Relaxed structures from a DFT study of interstitial Pt in BN (P63/mmc)

They can include metastable forms and reference structures, such as a clean host or a free molecule. Learned potentials proposed many of the starting structures, and made any amorphous part.

A periodic cell (B48N48Pt, charge +4), relaxed in r2SCAN+rVV10 with forces of up to 0.13 eV/Å left:
97
Lattice="3.7508 -6.4965 6.5286 -7.5016 0 6.5286 -5.001 -8.662 0" pbc="T T T"
Pt 0.005 -0.007 0.006
B -2.462 -7.201 1.627
N -2.504 -5.779 1.634
B -1.244 -5.061 1.618
N -1.25 -3.611 1.647
B 0.003 -2.936 1.648
N -3.769 -7.953 1.714
N -6.238 -7.95 1.734
B -3.743 -5.042 1.716
N -3.75 -3.611 1.697
B -2.508 -2.903 1.72
N 0.002 -1.434 1.741
N -5.001 -5.759 1.807
N -2.515 -1.454 1.807
B -3.691 -9.423 1.889
B -5.003 -7.154 1.901
B -1.305 -0.758 1.9
B -8.734 -7.938 4.841
N 1.233 -5.041 4.756
B -6.244 -3.627 4.844
B -3.764 -12.254 4.858
N -5.003 -11.546 4.904
N -2.503 -11.549 4.914
B -7.496 -10.111 4.931
B -5.004 -10.104 4.921
B -2.504 -10.095 4.935
N -8.753 -9.38 4.917
N -6.252 -9.381 4.892
N -3.753 -9.382 4.9
B -6.25 -7.939 4.905
B -3.75 -7.938 4.928
N -7.5 -7.217 4.868
N -5.001 -7.218 4.888
N -2.502 -7.217 4.936
N 0 -7.215 4.935
B -7.502 -5.775 4.861
B -4.998 -5.774 4.915
B -2.504 -5.773 4.941
B -0.021 -5.77 4.868
N -6.252 -5.055 4.882
N -3.752 -5.054 4.941
N -1.253 -5.051 4.919
B -3.743 -3.616 4.942
B -1.253 -3.609 4.925
N -5.005 -2.887 4.917
N -2.503 -2.886 4.946
B -4.961 -1.467 4.905
N -1.251 -9.383 4.957
B -1.262 -7.939 4.95
N -6.25 -12.276 8.127
B -7.5 -11.552 8.146
B -5.01 -11.544 8.133
N -5.002 -10.107 8.135
B -6.248 -9.386 8.134
N -8.755 -7.945 8.14
N -6.251 -7.942 8.139
B -7.493 -7.221 8.125
B -5.002 -7.223 8.147
N -7.503 -5.778 8.119
B -6.25 -5.065 8.138
B -1.255 -5.05 8.142
B -3.79 -13.692 8.169
N -3.749 -12.272 8.159
B -2.508 -11.534 8.235
N -7.498 -10.109 8.153
N -2.502 -10.106 8.197
B -8.731 -9.39 8.205
B -3.755 -9.386 8.161
B -1.253 -9.386 8.217
N -3.751 -7.942 8.187
N -1.253 -7.944 8.208
B -2.502 -7.221 8.17
B -0.019 -7.221 8.233
N -5.002 -5.779 8.173
N -2.5 -5.778 8.181
N 0.003 -5.779 8.157
B -3.75 -5.058 8.15
N -6.249 -3.612 8.156
N -3.749 -3.616 8.166
B -4.987 -2.906 8.212
N -9.984 -10.12 8.315
B -7.448 -14.404 11.172
B -3.751 -8.006 11.175
B -5.061 -5.737 11.183
N -8.753 -13.726 11.332
N -6.238 -13.707 11.266
N -3.751 -9.401 11.271
N -2.514 -7.213 11.336
B -6.244 -12.258 11.356
B -8.755 -12.224 11.423
N -7.502 -11.549 11.427
N -5.004 -11.548 11.383
B -5.01 -10.117 11.363
N -6.25 -9.382 11.444
B -6.293 -7.96 11.448
N -4.986 -7.208 11.36
B -7.51 -10.099 11.458

A periodic cell (B48N48Pt, charge +2), relaxed in r2SCAN+rVV10 with forces of up to 0.19 eV/Å left:
97
Lattice="3.7508 -6.4965 6.5286 -7.5016 0 6.5286 -5.001 -8.662 0" pbc="T T T"
Pt -0.003 -0.004 0.009
B -2.481 -7.213 1.626
N -6.221 -7.971 1.707
N -3.777 -7.975 1.709
N -2.511 -5.783 1.657
B -1.25 -5.058 1.701
B -3.75 -5.042 1.72
N -3.75 -3.609 1.73
B -4.998 -7.166 1.846
N -5.005 -5.759 1.778
N -1.254 -3.622 1.837
B -2.502 -2.901 1.815
N -2.505 -1.452 1.845
B -3.743 -9.453 1.956
B 0.001 -2.922 1.953
B -1.255 -0.784 1.978
N 0.001 -1.485 2.189
B -3.755 -12.259 4.833
N -2.501 -11.545 4.777
N 1.244 -5.044 4.766
B -2.499 -10.107 4.904
N -1.246 -9.385 4.91
B -8.754 -7.94 4.862
B -1.254 -7.946 4.944
N -7.506 -7.224 4.895
N -5.003 -7.227 4.948
N -2.5 -7.225 4.949
N 0.008 -7.22 4.942
B -7.502 -5.781 4.867
B -5 -5.783 4.94
B -0.004 -5.773 4.894
N -6.251 -5.06 4.897
N -3.752 -5.058 4.949
N -1.249 -5.058 4.948
B -6.247 -3.627 4.868
N -5.01 -2.882 4.945
B -4.985 -1.453 4.943
N -5.002 -11.555 4.969
B -7.503 -10.113 4.994
B -5.002 -10.112 4.99
N -8.764 -9.384 4.961
N -6.256 -9.39 4.997
N -3.749 -9.39 4.979
B -6.255 -7.949 4.968
B -3.751 -7.949 4.977
B -2.501 -5.78 4.956
B -3.75 -3.617 4.967
B -1.252 -3.615 4.974
N -2.506 -2.891 4.992
B -3.768 -13.707 8.131
N -6.246 -12.267 8.083
N -3.739 -12.277 8.128
B -7.501 -11.546 8.102
B -5 -11.544 8.105
N -7.504 -10.102 8.127
N -5 -10.102 8.121
B -6.252 -9.38 8.118
B -3.754 -9.374 8.13
N -8.761 -7.942 8.134
N -6.254 -7.936 8.122
N -3.749 -7.931 8.123
B -7.5 -7.215 8.13
B -5.003 -7.211 8.095
B -2.496 -7.211 8.106
N -5.003 -5.77 8.094
N -2.496 -5.77 8.077
N 0.01 -5.775 8.116
B -3.75 -5.048 8.084
B -1.25 -5.045 8.081
N -3.751 -3.605 8.107
B -2.504 -11.53 8.2
N -2.503 -10.096 8.173
B -8.75 -9.389 8.183
B -1.249 -9.38 8.205
N -1.245 -7.937 8.178
B 0.002 -7.219 8.214
N -7.507 -5.776 8.165
B -6.253 -5.054 8.17
B -4.998 -2.904 8.245
N -9.998 -10.118 8.312
N -6.254 -3.616 8.299
N -8.756 -13.676 10.888
B -7.499 -14.375 11.099
B -8.755 -12.24 11.124
B -5.011 -5.71 11.121
N -6.248 -13.708 11.232
N -7.5 -11.54 11.239
B -3.752 -7.996 11.23
B -6.25 -12.259 11.261
N -5.001 -11.553 11.344
B -5.006 -10.119 11.35
N -3.75 -9.404 11.293
B -7.504 -10.104 11.375
N -6.244 -9.377 11.419
N -4.974 -7.189 11.366
N -2.532 -7.188 11.368
B -6.272 -7.948 11.45

A periodic cell (B48N48Pt, charge +2, net moment 2 μB), relaxed in r2SCAN+rVV10 with forces of up to 0.14 eV/Å left:
97
Lattice="3.7508 -6.4965 6.5286 -7.5016 0 6.5286 -5.001 -8.662 0" pbc="T T T"
B -2.473 -7.204 1.74
N -2.502 -5.774 1.701
B -1.249 -5.052 1.661
B -3.747 -5.042 1.732
N -3.754 -3.606 1.689
N -1.25 -3.606 1.702
B -2.507 -2.895 1.732
B 0.003 -2.915 1.742
N -5.002 -5.759 1.807
N -2.511 -1.45 1.802
B -3.707 -9.406 1.927
N -6.251 -7.938 1.877
N -3.748 -7.939 1.885
B -5 -7.172 1.933
N 0.003 -1.444 1.888
B -1.287 -0.743 1.93
N 1.234 -5.042 4.739
B -3.762 -12.259 4.844
B -8.743 -7.937 4.835
B -0.016 -5.77 4.838
B -6.247 -3.62 4.825
B -4.979 -1.458 4.808
N -5.004 -11.545 4.92
N -2.502 -11.55 4.862
B -7.501 -10.106 4.935
B -2.5 -10.102 4.923
N -8.756 -9.381 4.873
N -6.253 -9.382 4.948
N -3.749 -9.384 4.946
N -1.248 -9.385 4.915
B -1.255 -7.942 4.916
N -7.501 -7.217 4.896
N -5 -7.219 4.95
N -2.499 -7.218 4.946
N -0.001 -7.216 4.856
B -7.498 -5.774 4.876
B -4.998 -5.775 4.94
B -2.503 -5.774 4.943
N -6.249 -5.053 4.894
N -3.751 -5.051 4.946
N -1.253 -5.049 4.915
B -3.748 -3.611 4.925
B -1.255 -3.607 4.932
N -5.003 -2.885 4.863
N -2.504 -2.884 4.944
B -5.002 -10.102 4.958
B -6.251 -7.938 4.95
B -3.749 -7.94 4.966
Pt 3.75 -6.495 6.527
N -6.249 -12.273 8.109
B -7.498 -11.55 8.122
B -5.004 -11.545 8.129
N -7.5 -10.107 8.139
N -5.002 -10.105 8.108
B -6.25 -9.383 8.111
B -3.754 -9.382 8.114
N -6.254 -7.939 8.108
N -3.754 -7.938 8.104
B -7.498 -7.215 8.138
B -5.004 -7.217 8.088
B -2.502 -7.218 8.103
N -7.506 -5.772 8.139
N -5.004 -5.772 8.108
N -2.499 -5.775 8.105
B -6.253 -5.055 8.131
B -3.75 -5.055 8.096
B -1.252 -5.05 8.118
N -3.749 -3.612 8.134
B -3.774 -13.699 8.246
N -3.75 -12.271 8.191
B -2.506 -11.537 8.229
N -2.504 -10.103 8.159
B -8.737 -9.386 8.216
B -1.255 -9.382 8.178
N -8.752 -7.941 8.198
N -1.251 -7.939 8.158
B -0.009 -7.219 8.219
N 0.003 -5.776 8.18
N -6.25 -3.607 8.192
B -4.991 -2.897 8.21
N -9.987 -10.115 8.315
B -7.466 -14.413 11.123
B -3.753 -7.984 11.121
B -5.046 -5.75 11.127
N -8.756 -13.712 11.166
N -3.751 -9.398 11.247
N -5.005 -7.217 11.168
N -2.502 -7.218 11.177
N -6.241 -13.707 11.251
B -6.246 -12.262 11.322
B -8.755 -12.242 11.312
B -5.006 -10.115 11.321
B -6.28 -7.953 11.314
N -7.503 -11.551 11.351
N -4.999 -11.55 11.365
B -7.504 -10.104 11.392
N -6.25 -9.383 11.352

A periodic cell (B48N48Pt), relaxed in r2SCAN+rVV10 with forces of up to 0.30 eV/Å left:
97
Lattice="3.7508 -6.4965 6.5286 -7.5016 0 6.5286 -5.001 -8.662 0" pbc="T T T"
B -2.485 -7.216 1.705
N -4.99 -5.778 1.71
N -2.489 -5.772 1.674
B -3.738 -5.052 1.702
B -1.24 -5.043 1.662
N -3.743 -3.612 1.749
N -3.726 -7.942 1.848
B -4.969 -7.215 1.821
N -1.237 -3.604 1.796
B 0.023 -2.891 1.838
B -3.73 -9.391 1.878
B -2.496 -2.896 1.889
N -6.24 -7.947 1.977
N -2.515 -1.469 2.099
N 0.041 -1.47 2.08
B -1.237 -0.774 2.065
N 1.231 -5.022 4.457
B 0.002 -5.765 4.647
B -3.749 -12.264 4.698
N -2.488 -11.551 4.74
N 0 -7.214 4.667
N -1.237 -9.384 4.847
B -1.24 -7.94 4.813
N -1.241 -5.055 4.829
N -4.99 -11.554 4.902
B -2.486 -10.112 4.865
B -8.744 -7.943 4.925
N -2.489 -7.223 4.892
B -7.491 -5.778 4.937
B -2.489 -5.78 4.896
N -6.241 -5.055 4.94
N -3.74 -5.059 4.947
B -6.239 -3.611 4.903
B -1.24 -3.614 4.911
N -4.99 -2.887 4.924
B -4.989 -1.442 4.871
B -7.492 -10.112 4.998
B -4.988 -10.113 4.973
N -8.742 -9.385 4.963
N -6.24 -9.39 5.022
N -3.736 -9.391 4.961
B -6.24 -7.946 5.004
B -3.737 -7.948 4.954
N -7.491 -7.222 4.973
N -4.989 -7.225 4.979
B -4.991 -5.78 4.958
B -3.742 -3.614 4.959
N -2.49 -2.894 4.989
Pt 2.51 -6.527 6.518
B -4.986 -7.21 8.05
N -4.989 -5.766 8.035
N -6.237 -12.268 8.133
B -7.487 -11.542 8.097
B -4.989 -11.544 8.149
N -7.488 -10.097 8.105
N -4.987 -10.1 8.11
B -6.237 -9.375 8.093
B -3.736 -9.378 8.113
N -6.238 -7.93 8.071
N -3.734 -7.933 8.08
B -7.49 -7.208 8.098
B -2.482 -7.213 8.13
N -7.492 -5.764 8.095
N -2.486 -5.769 8.097
B -6.24 -5.042 8.087
B -3.736 -5.044 8.06
N -3.737 -3.6 8.07
B -4.987 -2.88 8.148
N -3.739 -12.272 8.211
B -2.488 -11.549 8.199
N -9.988 -10.1 8.226
N -2.488 -10.106 8.158
B -8.739 -9.377 8.155
B -1.239 -9.383 8.225
N -8.738 -7.933 8.156
N -1.236 -7.939 8.239
B -1.238 -5.051 8.186
N -6.238 -3.601 8.161
B -3.758 -13.71 8.336
B 0.007 -7.226 8.411
N 0.001 -5.777 8.353
N -8.713 -13.687 10.966
B -4.991 -5.718 11.009
N -4.986 -7.213 11.05
B -7.483 -14.425 11.177
B -8.732 -12.262 11.172
B -6.258 -7.941 11.22
B -3.719 -7.942 11.243
N -2.475 -7.212 11.23
N -6.238 -13.713 11.346
N -7.485 -11.544 11.305
B -7.489 -10.104 11.346
N -6.239 -9.379 11.331
B -6.238 -12.269 11.356
N -4.988 -11.547 11.419
B -4.989 -10.104 11.374
N -3.737 -9.382 11.364

A periodic cell (B48N48Pt, charge -2), relaxed in r2SCAN+rVV10 with forces of up to 0.10 eV/Å left:
97
Lattice="3.7508 -6.4965 6.5286 -7.5016 0 6.5286 -5.001 -8.662 0" pbc="T T T"
B -2.491 -7.213 1.676
N -4.986 -5.768 1.725
N -2.487 -5.767 1.678
B -3.734 -5.046 1.693
B -1.229 -5.045 1.697
N -3.733 -3.604 1.709
B -3.733 -9.38 1.826
N -3.741 -7.933 1.801
N -1.235 -3.601 1.8
B -2.489 -2.883 1.842
B 0.022 -2.88 1.821
B -4.989 -7.205 1.858
N -6.239 -7.908 2.043
N -2.506 -1.449 2.024
N 0.034 -1.446 2.023
B -1.237 -0.713 1.982
N 0.001 -7.196 4.64
N 1.246 -5.042 4.645
B 0.003 -5.762 4.709
B -3.737 -12.285 4.81
N -2.487 -11.545 4.827
N -1.233 -9.375 4.817
B -1.219 -7.923 4.795
B -6.261 -3.589 4.796
B -5.01 -1.423 4.809
N -4.988 -11.546 4.941
B -2.479 -10.102 4.889
N -8.744 -9.374 4.935
B -8.742 -7.931 4.922
N -2.485 -7.208 4.91
B -7.49 -5.766 4.912
B -2.493 -5.765 4.916
N -6.242 -5.041 4.907
N -1.251 -5.038 4.86
B -3.752 -3.595 4.935
B -1.242 -3.601 4.933
N -4.997 -2.875 4.855
B -7.496 -10.095 4.99
B -4.986 -10.103 4.999
N -6.239 -9.376 5.035
N -3.734 -9.378 4.981
B -6.237 -7.93 5.03
B -3.732 -7.932 4.989
N -7.489 -7.21 4.988
N -4.986 -7.21 5.011
B -4.996 -5.765 4.976
N -3.746 -5.042 4.95
N -2.495 -2.878 4.974
Pt 2.515 -7.213 6.293
N -6.238 -12.264 8.13
B -7.492 -11.539 8.084
N -7.495 -10.097 8.069
N -4.988 -10.097 8.145
N -2.479 -10.103 8.122
B -8.742 -9.374 8.119
B -6.242 -9.357 8.143
N -8.75 -7.933 8.122
N -3.74 -3.596 8.076
B -4.99 -2.879 8.145
N -3.738 -12.262 8.235
B -4.99 -11.533 8.161
B -2.486 -11.539 8.2
N -9.995 -10.095 8.185
B -3.733 -9.359 8.164
B -1.234 -9.376 8.178
N -6.255 -7.938 8.214
N -3.722 -7.94 8.222
N -1.226 -7.936 8.184
B -7.48 -7.219 8.17
B -2.496 -7.221 8.185
N -7.489 -5.765 8.189
N -4.989 -5.751 8.217
N -2.486 -5.767 8.163
B -3.754 -5.051 8.15
B -6.223 -5.048 8.19
B -1.24 -5.049 8.19
N -6.242 -3.592 8.18
B 0.01 -7.216 8.347
N 0.015 -5.767 8.315
B -3.739 -13.7 8.372
B -4.99 -7.211 8.678
N -4.989 -7.207 10.311
N -8.724 -13.705 11.143
N -6.231 -9.387 11.144
B -7.483 -14.425 11.21
B -4.989 -10.104 11.204
N -3.743 -9.388 11.153
B -6.157 -7.882 11.157
B -3.82 -7.885 11.16
N -2.478 -7.199 11.161
B -4.988 -5.861 11.163
B -8.738 -12.282 11.271
B -6.239 -12.262 11.338
N -4.986 -11.55 11.344
N -7.487 -11.542 11.305
B -7.471 -10.089 11.268
N -6.23 -13.703 11.354

A periodic cell (B48N48Pt, charge -4), relaxed in r2SCAN+rVV10 with forces of up to 0.17 eV/Å left:
97
Lattice="3.7508 -6.4965 6.5286 -7.5016 0 6.5286 -5.001 -8.662 0" pbc="T T T"
B -2.522 -7.222 1.731
N -4.997 -5.752 1.704
N -2.496 -5.761 1.722
B -3.741 -5.041 1.698
N -3.75 -3.601 1.697
B -3.88 -9.447 1.772
N -3.764 -7.924 1.839
B -5 -7.201 1.846
B -1.237 -5.013 1.754
N -1.253 -3.584 1.838
B -2.496 -2.874 1.835
B 0.007 -2.718 1.783
B -1.174 -0.748 1.944
N -6.247 -7.902 1.991
N -2.515 -1.444 1.978
N -4.987 -10.092 2.74
B -4.991 -10.099 4.353
B -6.272 -3.583 4.704
B -5.027 -1.414 4.728
B -3.758 -12.28 4.833
N -4.998 -11.563 4.826
N -2.498 -11.539 4.83
N -6.265 -9.365 4.829
N -3.73 -9.359 4.831
N 1.26 -5.071 4.828
N -6.26 -5.031 4.847
N -5.011 -2.867 4.763
B -7.5 -10.075 4.868
B -2.502 -10.081 4.865
N -8.774 -9.363 4.886
N -1.231 -9.365 4.916
B -8.758 -7.923 4.888
B -6.254 -7.945 4.906
B -3.739 -7.94 4.921
B -1.212 -7.917 4.93
N -5 -7.202 4.921
N 0.041 -7.201 4.865
B -7.507 -5.762 4.874
B -5.009 -5.763 4.922
B 0.006 -5.766 4.879
N -3.759 -5.033 4.936
B -3.759 -3.583 4.877
B -1.238 -3.591 4.894
N -2.508 -2.868 4.889
N -7.508 -7.2 4.951
N -2.481 -7.2 4.988
B -2.499 -5.758 4.974
N -1.254 -5.041 4.961
Pt -7.744 -1.291 6.659
N -6.236 -12.266 8.111
B -7.493 -11.54 8.098
B -4.989 -11.533 8.116
N -7.507 -10.099 8.097
N -4.998 -10.093 8.125
N -2.493 -10.093 8.093
B -6.257 -9.357 8.13
B -3.747 -9.352 8.14
N -1.234 -7.933 8.15
N -3.73 -3.602 8.125
N -3.74 -12.26 8.178
B -2.492 -11.533 8.158
B -8.779 -9.384 8.181
B -1.241 -9.373 8.152
N -8.763 -7.931 8.178
N -6.271 -7.936 8.221
N -3.738 -7.93 8.236
B -7.502 -7.21 8.204
B -2.5 -7.221 8.175
N -2.488 -5.768 8.156
N 0.015 -5.767 8.249
N -4.997 -5.738 8.235
B -1.235 -5.053 8.157
B -6.237 -5.008 8.249
B -3.757 -5.048 8.164
B -4.991 -2.876 8.231
B -3.724 -13.712 8.307
N -10.007 -10.106 8.278
B 0.028 -7.222 8.294
N -7.497 -5.756 8.252
N -6.239 -3.572 8.282
B -5.018 -7.197 8.672
N -5.035 -7.181 10.338
N -3.758 -9.386 11.007
B -3.842 -7.879 11.025
N -2.499 -7.188 11.031
B -7.499 -14.42 11.191
N -8.748 -13.716 11.215
B -4.999 -10.098 11.178
N -6.229 -9.365 11.229
B -6.129 -7.871 11.244
B -4.999 -5.862 11.189
N -6.252 -13.695 11.341
B -8.762 -12.275 11.322
N -5.003 -11.54 11.328
B -6.255 -12.255 11.352
N -7.501 -11.535 11.351
B -7.478 -10.075 11.352

A periodic cell (B48N48Pt, charge -1, net moment 1 μB), relaxed in r2SCAN+rVV10 with forces of up to 0.20 eV/Å left:
97
Lattice="3.7508 -6.4965 6.5286 -7.5016 0 6.5286 -5.001 -8.662 0" pbc="T T T"
B -2.493 -7.212 1.705
N -2.49 -5.766 1.694
B -3.74 -5.044 1.723
B -1.239 -5.038 1.691
N -3.738 -3.603 1.746
N -3.738 -7.932 1.848
N -4.989 -5.766 1.763
N -1.237 -3.6 1.829
B -3.733 -9.383 1.889
B -4.993 -7.205 1.912
B -2.495 -2.879 1.893
B 0.024 -2.882 1.873
B -1.236 -0.714 1.962
N -6.241 -7.897 2.107
N -2.519 -1.453 2.089
N 0.046 -1.457 2.092
N -0.008 -7.202 4.642
B 0.003 -5.761 4.722
N 1.245 -5.031 4.665
B -3.742 -12.269 4.83
N -2.489 -11.542 4.845
N -1.237 -9.375 4.824
B -1.235 -7.927 4.796
B -6.246 -3.599 4.802
B -4.995 -1.428 4.834
B -2.484 -10.1 4.897
B -8.741 -7.931 4.935
N -2.489 -7.209 4.904
B -7.49 -5.767 4.905
B -2.491 -5.766 4.912
N -6.24 -5.045 4.899
N -3.741 -5.043 4.946
N -1.245 -5.041 4.871
B -3.745 -3.597 4.943
B -1.241 -3.601 4.946
N -4.991 -2.877 4.869
N -4.99 -11.543 4.957
B -7.493 -10.096 4.994
B -4.988 -10.099 4.99
N -8.742 -9.373 4.958
N -6.239 -9.377 5.029
N -3.735 -9.376 4.978
B -6.239 -7.933 5.001
B -3.736 -7.932 4.968
N -7.49 -7.209 4.984
N -4.987 -7.209 4.994
B -4.991 -5.766 4.954
N -2.492 -2.879 4.991
Pt 2.513 -7.217 6.348
N -6.245 -7.931 8.032
N -3.734 -7.932 8.031
B -4.989 -7.208 8.046
N -4.988 -5.761 8.034
N -6.236 -12.265 8.143
B -7.488 -11.541 8.108
N -7.49 -10.097 8.091
N -4.989 -10.099 8.08
N -2.486 -10.097 8.13
B -6.239 -9.372 8.067
B -3.737 -9.374 8.081
N -8.744 -7.932 8.141
B -7.493 -7.207 8.091
B -2.485 -7.211 8.11
N -7.492 -5.761 8.12
N -2.481 -5.766 8.103
B -6.237 -5.042 8.117
B -3.735 -5.045 8.078
N -3.737 -3.6 8.101
B -4.985 -11.542 8.155
B -2.486 -11.538 8.225
N -9.988 -10.097 8.243
B -8.741 -9.376 8.151
B -1.235 -9.377 8.201
N -1.238 -7.934 8.208
B -1.227 -5.049 8.19
N -6.237 -3.601 8.213
B -4.987 -2.878 8.183
N -3.737 -12.26 8.258
N 0.016 -5.77 8.346
B -3.734 -13.698 8.42
B 0.007 -7.221 8.396
N -4.989 -7.207 10.69
N -6.242 -9.393 11.146
B -6.227 -7.923 11.145
B -7.483 -14.424 11.241
N -8.725 -13.694 11.169
B -4.989 -10.104 11.213
N -3.734 -9.395 11.163
B -3.752 -7.924 11.161
N -2.47 -7.202 11.189
B -4.99 -5.782 11.167
B -8.738 -12.268 11.296
N -7.487 -11.542 11.326
N -4.986 -11.545 11.348
B -7.483 -10.097 11.281
N -6.235 -13.704 11.376
B -6.238 -12.263 11.354

A periodic cell (B48N48Pt, charge +1, net moment 1 μB), relaxed in r2SCAN+rVV10 with forces of up to 0.25 eV/Å left:
97
Lattice="3.7508 -6.4965 6.5286 -7.5016 0 6.5286 -5.001 -8.662 0" pbc="T T T"
B -2.48 -7.214 1.707
N -2.487 -5.772 1.681
B -3.734 -5.051 1.712
B -1.237 -5.05 1.658
N -3.739 -3.611 1.73
B -3.72 -9.385 1.846
N -3.727 -7.939 1.844
N -4.988 -5.775 1.751
N -1.237 -3.606 1.762
B -2.493 -2.899 1.841
B 0.019 -2.898 1.787
B -4.959 -7.201 1.876
N -6.239 -7.94 1.998
N -2.506 -1.461 2.022
N 0.028 -1.458 1.982
B -1.24 -0.765 2.091
N 1.246 -5.037 4.544
B -3.746 -12.259 4.74
N 0.001 -7.218 4.68
B -0.006 -5.772 4.679
N -2.489 -11.551 4.767
N -1.239 -9.385 4.845
B -1.246 -7.942 4.817
N -1.238 -5.054 4.842
N -4.989 -11.552 4.901
B -2.489 -10.107 4.869
N -8.742 -9.383 4.945
N -3.737 -9.387 4.947
B -8.742 -7.94 4.923
N -2.489 -7.22 4.898
B -7.49 -5.774 4.936
B -2.492 -5.777 4.902
N -6.239 -5.053 4.94
N -3.739 -5.053 4.949
B -6.236 -3.612 4.886
B -1.24 -3.61 4.912
N -4.99 -2.887 4.91
B -4.984 -1.445 4.859
B -7.493 -10.108 4.988
B -4.988 -10.109 4.966
N -6.239 -9.387 4.999
B -6.24 -7.942 4.999
B -3.738 -7.943 4.952
N -7.491 -7.218 4.966
N -4.989 -7.221 4.977
B -4.988 -5.776 4.961
B -3.74 -3.61 4.953
N -2.488 -2.89 4.975
Pt 2.515 -6.496 6.528
N -6.237 -12.27 8.143
B -7.488 -11.546 8.101
N -7.489 -10.103 8.105
N -4.989 -10.103 8.112
B -6.239 -9.38 8.092
B -3.738 -9.383 8.116
N -6.239 -7.935 8.076
N -3.736 -7.938 8.087
B -7.49 -7.214 8.101
B -4.987 -7.215 8.054
B -2.486 -7.216 8.13
N -7.49 -5.769 8.107
N -4.988 -5.77 8.056
N -2.486 -5.773 8.109
B -6.24 -5.048 8.089
B -3.735 -5.048 8.067
N -3.739 -3.605 8.08
B -4.986 -2.885 8.144
B -4.991 -11.544 8.166
B -2.487 -11.545 8.234
N -9.989 -10.102 8.214
N -2.487 -10.106 8.167
B -8.736 -9.38 8.152
B -1.237 -9.385 8.217
N -8.739 -7.937 8.156
N -1.236 -7.939 8.227
B -1.241 -5.049 8.194
N -6.239 -3.604 8.156
N -3.739 -12.27 8.255
B -3.767 -13.696 8.395
B -0.002 -7.222 8.388
N 0.003 -5.775 8.357
N -8.722 -13.695 11.033
B -4.987 -5.729 10.963
N -4.989 -7.217 11.052
B -7.475 -14.431 11.194
B -8.735 -12.257 11.215
B -6.269 -7.956 11.177
B -3.709 -7.957 11.185
N -2.478 -7.217 11.224
N -7.489 -11.546 11.325
B -7.494 -10.105 11.341
B -4.989 -10.108 11.346
N -6.24 -9.382 11.301
N -3.737 -9.383 11.324
N -6.241 -13.714 11.355
B -6.239 -12.268 11.366
N -4.99 -11.547 11.414

A periodic cell (B48N48Pt, charge +3, net moment 1 μB), relaxed in r2SCAN+rVV10 with forces of up to 0.17 eV/Å left:
97
Lattice="3.7508 -6.4965 6.5286 -7.5016 0 6.5286 -5.001 -8.662 0" pbc="T T T"
Pt -5 -8.662 0.006
B -2.471 -7.207 1.623
N -6.226 -7.96 1.708
N -3.774 -7.962 1.71
N -2.508 -5.782 1.652
B -1.249 -5.059 1.678
B -3.746 -5.041 1.725
N -3.753 -3.609 1.725
N -5.004 -5.756 1.791
N -1.253 -3.617 1.778
B -2.508 -2.902 1.788
B 0.001 -2.932 1.842
N -2.511 -1.452 1.835
B -3.711 -9.434 1.933
B -5 -7.156 1.872
B -1.283 -0.768 1.948
N 0.002 -1.464 2.003
B -3.763 -12.256 4.831
N -2.503 -11.547 4.814
N 1.236 -5.043 4.758
N -5.005 -11.548 4.928
B -2.501 -10.102 4.904
N -8.76 -9.381 4.95
N -6.255 -9.386 4.948
N -3.749 -9.385 4.931
N -1.248 -9.385 4.92
B -8.742 -7.938 4.854
B -6.251 -7.944 4.941
B -1.256 -7.944 4.946
N -7.501 -7.221 4.882
N -5.001 -7.222 4.926
N -2.499 -7.222 4.946
N 0.004 -7.216 4.943
B -7.499 -5.778 4.862
B -4.997 -5.779 4.937
B -0.015 -5.77 4.886
N -6.249 -5.059 4.894
N -1.254 -5.054 4.941
B -6.245 -3.629 4.864
N -5.01 -2.884 4.946
B -4.974 -1.46 4.942
B -7.501 -10.111 4.971
B -5.002 -10.106 4.956
B -3.75 -7.943 4.955
B -2.504 -5.778 4.956
N -3.752 -5.054 4.956
B -3.748 -3.614 4.967
B -1.254 -3.611 4.954
N -2.505 -2.888 4.979
B -3.779 -13.701 8.133
N -6.247 -12.273 8.095
N -3.743 -12.277 8.129
B -7.498 -11.549 8.12
B -5.004 -11.545 8.108
N -7.5 -10.107 8.133
N -5.001 -10.106 8.118
B -6.249 -9.383 8.118
B -3.756 -9.381 8.137
N -8.758 -7.944 8.131
N -6.254 -7.939 8.127
N -3.752 -7.937 8.147
B -7.497 -7.217 8.128
B -5.004 -7.218 8.118
B -2.502 -7.217 8.132
N -5.003 -5.775 8.142
N -2.498 -5.774 8.126
N 0.007 -5.78 8.125
B -3.75 -5.054 8.118
B -1.251 -5.049 8.103
N -3.747 -3.612 8.146
B -2.508 -11.53 8.211
N -2.503 -10.1 8.18
B -8.738 -9.39 8.188
B -1.253 -9.382 8.212
N -1.252 -7.939 8.192
B -0.01 -7.222 8.22
N -7.506 -5.776 8.154
B -6.252 -5.059 8.17
B -4.99 -2.906 8.244
N -9.988 -10.119 8.317
N -6.251 -3.614 8.26
B -7.469 -14.393 11.127
N -8.755 -13.697 11.071
B -5.041 -5.727 11.142
N -6.241 -13.708 11.239
B -8.754 -12.229 11.232
B -3.753 -8.004 11.203
B -6.245 -12.259 11.286
N -5 -11.552 11.35
N -7.5 -11.544 11.297
B -5.007 -10.12 11.35
N -3.75 -9.404 11.284
B -7.505 -10.101 11.397
N -6.245 -9.38 11.423
N -4.98 -7.199 11.365
N -2.526 -7.201 11.367
B -6.283 -7.955 11.451
